Relaxed structures: Cd9AlZn14O24

A second Al atom was put on Zn sites at different distances from the first, in Al-doped Cd3Zn5O8. All runs used one cell of 48 atoms, in which the atoms and the lattice relaxed.

Cd9AlZn14O24 (P31m), relaxed in r2SCAN:
{"group": "P31m", "cell": {"a": 5.776, "c": 22.06}, "sites": [["Al", "1a", 0, 0, 0.4933], ["Cd", "1a", 0, 0, 0.7408], ["Cd", "2b", "1/3", "2/3", 0.7391], ["Cd", "3c", 0, 0.3338, 0.1395], ["Cd", "3c", 0, 0.3348, 0.8819], ["O", "1a", 0, 0, 0.0966], ["O", "1a", 0, 0, 0.3535], ["O", "1a", 0, 0, 0.5735], ["O", "1a", 0, 0, 0.8376], ["O", "2b", "1/3", "2/3", 0.0965], ["O", "2b", "1/3", "2/3", 0.3582], ["O", "2b", "1/3", "2/3", 0.578], ["O", "2b", "1/3", "2/3", 0.8362], ["O", "3c", 0, 0.3009, 0.4686], ["O", "3c", 0, 0.3307, 0.6938], ["O", "3c", 0, 0.3334, 0.9812], ["O", "3c", 0, 0.3354, 0.2424], ["Zn", "1a", 0, 0, 0.0085], ["Zn", "1a", 0, 0, 0.2622], ["Zn", "2b", "1/3", "2/3", 0.0084], ["Zn", "2b", "1/3", "2/3", 0.2648], ["Zn", "2b", "1/3", "2/3", 0.4905], ["Zn", "3c", 0, 0.3294, 0.3756], ["Zn", "3c", 0, 0.337, 0.6079]]}

Cd9AlZn14O24 (P31m), relaxed in PBEsol:
{"group": "P31m", "cell": {"a": 5.761, "c": 22.038}, "sites": [["Al", "1a", 0, 0, 0.4934], ["Cd", "1a", 0, 0, 0.7414], ["Cd", "2b", "1/3", "2/3", 0.7396], ["Cd", "3c", 0, 0.3337, 0.1392], ["Cd", "3c", 0, 0.3349, 0.882], ["O", "1a", 0, 0, 0.0963], ["O", "1a", 0, 0, 0.3533], ["O", "1a", 0, 0, 0.5742], ["O", "1a", 0, 0, 0.8378], ["O", "2b", "1/3", "2/3", 0.0961], ["O", "2b", "1/3", "2/3", 0.3574], ["O", "2b", "1/3", "2/3", 0.5787], ["O", "2b", "1/3", "2/3", 0.8364], ["O", "3c", 0, 0.303, 0.4687], ["O", "3c", 0, 0.3306, 0.6945], ["O", "3c", 0, 0.3334, 0.9809], ["O", "3c", 0, 0.3351, 0.2413], ["Zn", "1a", 0, 0, 0.0081], ["Zn", "1a", 0, 0, 0.2619], ["Zn", "2b", "1/3", "2/3", 0.0081], ["Zn", "2b", "1/3", "2/3", 0.2642], ["Zn", "2b", "1/3", "2/3", 0.4912], ["Zn", "3c", 0, 0.3299, 0.3756], ["Zn", "3c", 0, 0.3367, 0.6085]]}

Cd9AlZn14O24 (P31m), relaxed in r2SCAN+rVV10:
{"group": "P31m", "cell": {"a": 5.751, "c": 22.014}, "sites": [["Al", "1a", 0, 0, 0.4932], ["Cd", "1a", 0, 0, 0.7411], ["Cd", "2b", "1/3", "2/3", 0.7392], ["Cd", "3c", 0, 0.6649, 0.8822], ["Cd", "3c", 0, 0.6662, 0.1399], ["O", "1a", 0, 0, 0.0966], ["O", "1a", 0, 0, 0.3533], ["O", "1a", 0, 0, 0.5735], ["O", "1a", 0, 0, 0.8377], ["O", "2b", "1/3", "2/3", 0.0964], ["O", "2b", "1/3", "2/3", 0.3582], ["O", "2b", "1/3", "2/3", 0.5778], ["O", "2b", "1/3", "2/3", 0.8361], ["O", "3c", 0, 0.6645, 0.2425], ["O", "3c", 0, 0.6666, 0.9813], ["O", "3c", 0, 0.6696, 0.6936], ["O", "3c", 0, 0.6986, 0.4684], ["Zn", "1a", 0, 0, 0.0086], ["Zn", "1a", 0, 0, 0.2621], ["Zn", "2b", "1/3", "2/3", 0.0085], ["Zn", "2b", "1/3", "2/3", 0.2649], ["Zn", "2b", "1/3", "2/3", 0.4903], ["Zn", "3c", 0, 0.6631, 0.6077], ["Zn", "3c", 0, 0.6706, 0.3755]]}

Cd9Al2Zn13O24 (Cm), close pair, relaxed in r2SCAN:
{"group": "Cm", "cell": {"a": 5.784, "b": 10.017, "c": 21.93, "beta": 90.07}, "sites": [["Al", "2a", 0.3262, 0, 0.5073], ["Al", "2a", 0.4986, 0.5, 0.3948], ["Cd", "2a", 0.0007, 0, 0.1174], ["Cd", "2a", 0.3301, 0, 0.2608], ["Cd", "2a", 0.4993, 0.5, 0.8595], ["Cd", "4b", 0.0014, 0.3331, 0.1189], ["Cd", "4b", 0.3362, 0.3356, 0.2614], ["Cd", "4b", 0.4999, 0.1669, 0.8598], ["O", "2a", 0.0006, 0, 0.0176], ["O", "2a", 0.0036, 0, 0.316], ["O", "2a", 0.0298, 0, 0.5322], ["O", "2a", 0.2974, 0, 0.4254], ["O", "2a", 0.3326, 0, 0.164], ["O", "2a", 0.333, 0, 0.9024], ["O", "2a", 0.334, 0, 0.6442], ["O", "2a", 0.497, 0.5, 0.7543], ["O", "4b", 0.0001, 0.3339, 0.3081], ["O", "4b", 0.0002, 0.3322, 0.7552], ["O", "4b", 0.0005, 0.3334, 0.0185], ["O", "4b", 0.3309, 0.3326, 0.6382], ["O", "4b", 0.3334, 0.3335, 0.9026], ["O", "4b", 0.3358, 0.3345, 0.1645], ["O", "4b", 0.3512, 0.3496, 0.422], ["O", "4b", 0.4814, 0.1505, 0.5272], ["Zn", "2a", 0.0027, 0, 0.6269], ["Zn", "2a", 0.3334, 0, 0.7373], ["Zn", "2a", 0.3343, 0, 0.9914], ["Zn", "4b", 0.0084, 0.3284, 0.3933], ["Zn", "4b", 0.3318, 0.3329, 0.7345], ["Zn", "4b", 0.3326, 0.3349, 0.5131], ["Zn", "4b", 0.3334, 0.333, 0.9915], ["Zn", "4b", 0.4962, 0.1646, 0.6245]]}

Cd9Al2Zn13O24 (Cm), close pair, relaxed in PBEsol:
{"group": "Cm", "cell": {"a": 5.766, "b": 9.985, "c": 21.939, "beta": 90.06}, "sites": [["Al", "2a", 0.0013, 0, 0.606], ["Al", "2a", 0.1731, 0.5, 0.4927], ["Cd", "2a", 0.0006, 0, 0.14], ["Cd", "2a", 0.1696, 0.5, 0.7402], ["Cd", "2a", 0.4998, 0.5, 0.8828], ["Cd", "4b", 0.0001, 0.3332, 0.1398], ["Cd", "4b", 0.1632, 0.1642, 0.7394], ["Cd", "4b", 0.4986, 0.1671, 0.8812], ["O", "2a", 0.0025, 0, 0.2437], ["O", "2a", 0.1663, 0.5, 0.3555], ["O", "2a", 0.1669, 0.5, 0.097], ["O", "2a", 0.1678, 0.5, 0.8365], ["O", "2a", 0.2003, 0.5, 0.5751], ["O", "2a", 0.4726, 0.5, 0.4682], ["O", "2a", 0.4955, 0.5, 0.6852], ["O", "2a", 0.4995, 0.5, 0.9821], ["O", "4b", 0.0173, 0.3484, 0.4725], ["O", "4b", 0.1501, 0.1515, 0.5789], ["O", "4b", 0.1643, 0.1655, 0.8358], ["O", "4b", 0.1668, 0.1666, 0.0969], ["O", "4b", 0.1689, 0.1673, 0.3602], ["O", "4b", 0.4995, 0.1667, 0.9811], ["O", "4b", 0.4996, 0.1659, 0.6931], ["O", "4b", 0.5, 0.1676, 0.2431], ["Zn", "2a", 0.1656, 0.5, 0.0082], ["Zn", "2a", 0.1667, 0.5, 0.2624], ["Zn", "2a", 0.4981, 0.5, 0.3735], ["Zn", "4b", 0.0033, 0.335, 0.3756], ["Zn", "4b", 0.1667, 0.167, 0.0081], ["Zn", "4b", 0.1677, 0.1654, 0.488], ["Zn", "4b", 0.168, 0.167, 0.2647], ["Zn", "4b", 0.4927, 0.1711, 0.6079]]}

Cd9Al2Zn13O24 (Cm), close pair, relaxed in r2SCAN+rVV10:
{"group": "Cm", "cell": {"a": 5.763, "b": 9.981, "c": 21.847, "beta": 90.07}, "sites": [["Al", "2a", 0.0017, 0, 0.605], ["Al", "2a", 0.1734, 0.5, 0.4924], ["Cd", "2a", 0.0008, 0, 0.1412], ["Cd", "2a", 0.1703, 0.5, 0.7392], ["Cd", "2a", 0.4994, 0.5, 0.8828], ["Cd", "4b", 0.1644, 0.1644, 0.7385], ["Cd", "4b", 0.4985, 0.167, 0.8813], ["Cd", "4b", 0.5, 0.1669, 0.1406], ["O", "2a", 0.0031, 0, 0.2463], ["O", "2a", 0.1656, 0.5, 0.3558], ["O", "2a", 0.1672, 0.5, 0.0978], ["O", "2a", 0.1675, 0.5, 0.836], ["O", "2a", 0.2017, 0.5, 0.5745], ["O", "2a", 0.4703, 0.5, 0.4675], ["O", "2a", 0.4969, 0.5, 0.684], ["O", "2a", 0.4994, 0.5, 0.9826], ["O", "4b", 0.0004, 0.334, 0.6916], ["O", "4b", 0.0181, 0.3493, 0.4726], ["O", "4b", 0.1491, 0.1506, 0.5776], ["O", "4b", 0.1641, 0.1655, 0.8354], ["O", "4b", 0.1665, 0.1664, 0.0976], ["O", "4b", 0.169, 0.1675, 0.3622], ["O", "4b", 0.4996, 0.1666, 0.9817], ["O", "4b", 0.4996, 0.1679, 0.2452], ["Zn", "2a", 0.1657, 0.5, 0.0088], ["Zn", "2a", 0.1663, 0.5, 0.2625], ["Zn", "2a", 0.4969, 0.5, 0.3727], ["Zn", "4b", 0.0036, 0.3355, 0.3753], ["Zn", "4b", 0.1666, 0.1669, 0.0087], ["Zn", "4b", 0.1671, 0.1651, 0.4862], ["Zn", "4b", 0.1682, 0.1672, 0.2657], ["Zn", "4b", 0.4921, 0.1714, 0.6062]]}

Cd9Al2Zn13O24 (P31m), middle pair, spin-polarized, relaxed in r2SCAN:
{"group": "P31m", "cell": {"a": 5.75, "c": 22.259}, "sites": [["Al", "1a", 0, 0, 0.506], ["Al", "1a", 0, 0, 0.7331], ["Cd", "1a", 0, 0, 0.2581], ["Cd", "2b", "1/3", "2/3", 0.2601], ["Cd", "3c", 0, 0.6648, 0.1181], ["Cd", "3c", 0, 0.6662, 0.8617], ["O", "1a", 0, 0, 0.1622], ["O", "1a", 0, 0, 0.4269], ["O", "1a", 0, 0, 0.6522], ["O", "1a", 0, 0, 0.9046], ["O", "2b", "1/3", "2/3", 0.1639], ["O", "2b", "1/3", "2/3", 0.4216], ["O", "2b", "1/3", "2/3", 0.6454], ["O", "2b", "1/3", "2/3", 0.9047], ["O", "3c", 0, 0.6666, 0.0192], ["O", "3c", 0, 0.6699, 0.306], ["O", "3c", 0, 0.6977, 0.7543], ["O", "3c", 0, 0.7006, 0.5328], ["Zn", "1a", 0, 0, 0.9924], ["Zn", "2b", "1/3", "2/3", 0.5076], ["Zn", "2b", "1/3", "2/3", 0.7365], ["Zn", "2b", "1/3", "2/3", 0.9925], ["Zn", "3c", 0, 0.6634, 0.3908], ["Zn", "3c", 0, 0.6664, 0.6229]]}

Cd9Al2Zn13O24 (P31m), middle pair, spin-polarized, relaxed in PBEsol:
{"group": "P31m", "cell": {"a": 5.737, "c": 22.218}, "sites": [["Al", "1a", 0, 0, 0.2656], ["Al", "1a", 0, 0, 0.4944], ["Cd", "1a", 0, 0, 0.7424], ["Cd", "2b", "1/3", "2/3", 0.7404], ["Cd", "3c", 0, 0.6647, 0.8821], ["Cd", "3c", 0, 0.6668, 0.138], ["O", "1a", 0, 0, 0.095], ["O", "1a", 0, 0, 0.347], ["O", "1a", 0, 0, 0.5741], ["O", "1a", 0, 0, 0.8381], ["O", "2b", "1/3", "2/3", 0.0953], ["O", "2b", "1/3", "2/3", 0.3539], ["O", "2b", "1/3", "2/3", 0.5792], ["O", "2b", "1/3", "2/3", 0.8364], ["O", "3c", 0, 0.6664, 0.9807], ["O", "3c", 0, 0.6699, 0.6948], ["O", "3c", 0, 0.6957, 0.2438], ["O", "3c", 0, 0.6988, 0.4673], ["Zn", "1a", 0, 0, 0.0071], ["Zn", "2b", "1/3", "2/3", 0.0073], ["Zn", "2b", "1/3", "2/3", 0.2632], ["Zn", "2b", "1/3", "2/3", 0.4929], ["Zn", "3c", 0, 0.6635, 0.6098], ["Zn", "3c", 0, 0.6664, 0.3773]]}

Cd9Al2Zn13O24 (P31m), middle pair, spin-polarized, relaxed in r2SCAN+rVV10:
{"group": "P31m", "cell": {"a": 5.722, "c": 22.22}, "sites": [["Al", "1a", 0, 0, 0.506], ["Al", "1a", 0, 0, 0.7332], ["Cd", "1a", 0, 0, 0.2578], ["Cd", "2b", "1/3", "2/3", 0.26], ["Cd", "3c", 0, 0.334, 0.8613], ["Cd", "3c", 0, 0.3354, 0.1177], ["O", "1a", 0, 0, 0.1622], ["O", "1a", 0, 0, 0.4269], ["O", "1a", 0, 0, 0.6523], ["O", "1a", 0, 0, 0.9046], ["O", "2b", "1/3", "2/3", 0.164], ["O", "2b", "1/3", "2/3", 0.4218], ["O", "2b", "1/3", "2/3", 0.6456], ["O", "2b", "1/3", "2/3", 0.9048], ["O", "3c", 0, 0.3, 0.533], ["O", "3c", 0, 0.3029, 0.7545], ["O", "3c", 0, 0.3298, 0.3061], ["O", "3c", 0, 0.3334, 0.0191], ["Zn", "1a", 0, 0, 0.9922], ["Zn", "2b", "1/3", "2/3", 0.5078], ["Zn", "2b", "1/3", "2/3", 0.7367], ["Zn", "2b", "1/3", "2/3", 0.9924], ["Zn", "3c", 0, 0.3337, 0.623], ["Zn", "3c", 0, 0.3364, 0.3908]]}

Cd9Al2Zn13O24 (P3), far pair, spin-polarized, relaxed in r2SCAN:
{"group": "P3", "cell": {"a": 5.749, "c": 22.247}, "sites": [["Al", "1b", "1/3", "2/3", 0.7315], ["Al", "1c", "2/3", "1/3", 0.5067], ["Cd", "1a", 0, 0, 0.2601], ["Cd", "1b", "1/3", "2/3", 0.2607], ["Cd", "1c", "2/3", "1/3", 0.2576], ["Cd", "3d", 0.0032, 0.3339, 0.1181], ["Cd", "3d", 0.3363, 0.0034, 0.8612], ["O", "1a", 0, 0, 0.1639], ["O", "1a", 0, 0, 0.422], ["O", "1a", 0, 0, 0.6444], ["O", "1a", 0, 0, 0.904], ["O", "1b", "1/3", "2/3", 0.1643], ["O", "1b", "1/3", "2/3", 0.4209], ["O", "1b", "1/3", "2/3", 0.6498], ["O", "1b", "1/3", "2/3", 0.9037], ["O", "1c", "2/3", "1/3", 0.1617], ["O", "1c", "2/3", "1/3", 0.4275], ["O", "1c", "2/3", "1/3", 0.6497], ["O", "1c", "2/3", "1/3", 0.9062], ["O", "3d", 0.0015, 0.3335, 0.0193], ["O", "3d", 0.0352, 0.3633, 0.7533], ["O", "3d", 0.3371, 0.0046, 0.306], ["O", "3d", 0.3672, 0.0309, 0.5331], ["Zn", "1a", 0, 0, 0.5081], ["Zn", "1a", 0, 0, 0.7359], ["Zn", "1a", 0, 0, 0.9918], ["Zn", "1b", "1/3", "2/3", 0.5068], ["Zn", "1b", "1/3", "2/3", 0.9914], ["Zn", "1c", "2/3", "1/3", 0.7399], ["Zn", "1c", "2/3", "1/3", 0.9935], ["Zn", "3d", 0.002, 0.3325, 0.3908], ["Zn", "3d", 0.3378, 0.0075, 0.6236]]}

Cd9Al2Zn13O24 (P3), far pair, spin-polarized, relaxed in PBEsol:
{"group": "P3", "cell": {"a": 5.737, "c": 22.211}, "sites": [["Al", "1b", "1/3", "2/3", 0.7331], ["Al", "1c", "2/3", "1/3", 0.5063], ["Cd", "1a", 0, 0, 0.2596], ["Cd", "1b", "1/3", "2/3", 0.26], ["Cd", "1c", "2/3", "1/3", 0.2573], ["Cd", "3d", 0.0027, 0.3338, 0.1179], ["Cd", "3d", 0.3339, 0.0005, 0.8617], ["O", "1a", 0, 0, 0.1635], ["O", "1a", 0, 0, 0.4209], ["O", "1a", 0, 0, 0.6457], ["O", "1a", 0, 0, 0.9046], ["O", "1b", "1/3", "2/3", 0.1639], ["O", "1b", "1/3", "2/3", 0.42], ["O", "1b", "1/3", "2/3", 0.6511], ["O", "1b", "1/3", "2/3", 0.9046], ["O", "1c", "2/3", "1/3", 0.1616], ["O", "1c", "2/3", "1/3", 0.4264], ["O", "1c", "2/3", "1/3", 0.6495], ["O", "1c", "2/3", "1/3", 0.905], ["O", "3d", 0.0004, 0.3333, 0.0193], ["O", "3d", 0.0317, 0.3624, 0.7558], ["O", "3d", 0.3369, 0.0042, 0.3052], ["O", "3d", 0.365, 0.0291, 0.5327], ["Zn", "1a", 0, 0, 0.5073], ["Zn", "1a", 0, 0, 0.7365], ["Zn", "1a", 0, 0, 0.9925], ["Zn", "1b", "1/3", "2/3", 0.5062], ["Zn", "1b", "1/3", "2/3", 0.9924], ["Zn", "1c", "2/3", "1/3", 0.7392], ["Zn", "1c", "2/3", "1/3", 0.993], ["Zn", "3d", 0.002, 0.3326, 0.3902], ["Zn", "3d", 0.3367, 0.0062, 0.6231]]}

Cd9Al2Zn13O24 (P3), far pair, spin-polarized, relaxed in r2SCAN+rVV10:
{"group": "P3", "cell": {"a": 5.722, "c": 22.207}, "sites": [["Al", "1b", "1/3", "2/3", 0.7316], ["Al", "1c", "2/3", "1/3", 0.5067], ["Cd", "1a", 0, 0, 0.26], ["Cd", "1b", "1/3", "2/3", 0.2607], ["Cd", "1c", "2/3", "1/3", 0.2572], ["Cd", "3d", 0.0038, 0.3341, 0.1177], ["Cd", "3d", 0.3365, 0.0037, 0.8608], ["O", "1a", 0, 0, 0.164], ["O", "1a", 0, 0, 0.4222], ["O", "1a", 0, 0, 0.6446], ["O", "1a", 0, 0, 0.9039], ["O", "1b", "1/3", "2/3", 0.1646], ["O", "1b", "1/3", "2/3", 0.4211], ["O", "1b", "1/3", "2/3", 0.6499], ["O", "1b", "1/3", "2/3", 0.9036], ["O", "1c", "2/3", "1/3", 0.1615], ["O", "1c", "2/3", "1/3", 0.4275], ["O", "1c", "2/3", "1/3", 0.65], ["O", "1c", "2/3", "1/3", 0.9063], ["O", "3d", 0.0016, 0.3336, 0.0192], ["O", "3d", 0.0346, 0.3628, 0.7535], ["O", "3d", 0.3375, 0.0051, 0.3061], ["O", "3d", 0.3666, 0.0304, 0.5332], ["Zn", "1a", 0, 0, 0.5083], ["Zn", "1a", 0, 0, 0.7361], ["Zn", "1a", 0, 0, 0.9916], ["Zn", "1b", "1/3", "2/3", 0.507], ["Zn", "1b", "1/3", "2/3", 0.9912], ["Zn", "1c", "2/3", "1/3", 0.7401], ["Zn", "1c", "2/3", "1/3", 0.9935], ["Zn", "3d", 0.0018, 0.3324, 0.3909], ["Zn", "3d", 0.3378, 0.0073, 0.6236]]}
